Relaxed structures: Cu3Se2

The amount of P in Cu3Se2 was varied, by putting it in place of one Se atom in cells of 20 and 10 atoms. In each cell the atoms and the lattice relaxed.

P substituting for Se in Cu3Se2 (P-421m), 12.5% P, relaxed in PBEsol (VASP):
20
Lattice="6.221 -0.0176 4.2995 -0.0176 6.221 4.2995 0.0249 -6.2136 4.2888" pbc="T T T"
Se 1.447 1.697 3.127
Cu 0.932 -2.187 3.378
Cu 6.209 -0.025 4.302
Cu 3.094 3.09 4.302
Cu 3.073 -3.061 4.365
Cu 0.058 -0.046 4.365
Cu 2.209 -5.36 5.32
Cu 3.971 -0.923 5.308
Cu 2.197 0.852 5.308
P 1.725 -1.394 5.379
Se 1.601 4.72 5.437
Se 4.543 1.424 5.473
Cu 0.993 -2.127 7.369
Se 4.799 4.549 7.426
Se 4.793 -1.67 7.452
Se 1.449 1.673 7.452
Cu 5.329 -4.028 7.566
Cu 5.327 2.207 7.604
Cu 3.98 -0.927 9.619
Se 4.546 1.426 9.738

P substituting for Se in Cu3Se2 (P-421m), 25% P, relaxed in PBEsol (VASP) (doubtful):
10
Lattice="-0.0003 -0.0003 4.2237 6.2238 -0.0124 -0.0005 -0.0124 6.2238 -0.0005" pbc="T T T"
Cu 3.041 3.15 0.063
Cu 0.032 6.159 0.063
Cu 2.181 0.814 1.012
Cu 3.92 5.287 1.012
Se 4.525 1.407 1.139
P 1.676 4.794 1.051
Se 1.438 1.709 3.094
Cu 0.99 4.108 3.119
Se 4.815 4.544 3.093
Cu 5.32 2.202 3.243
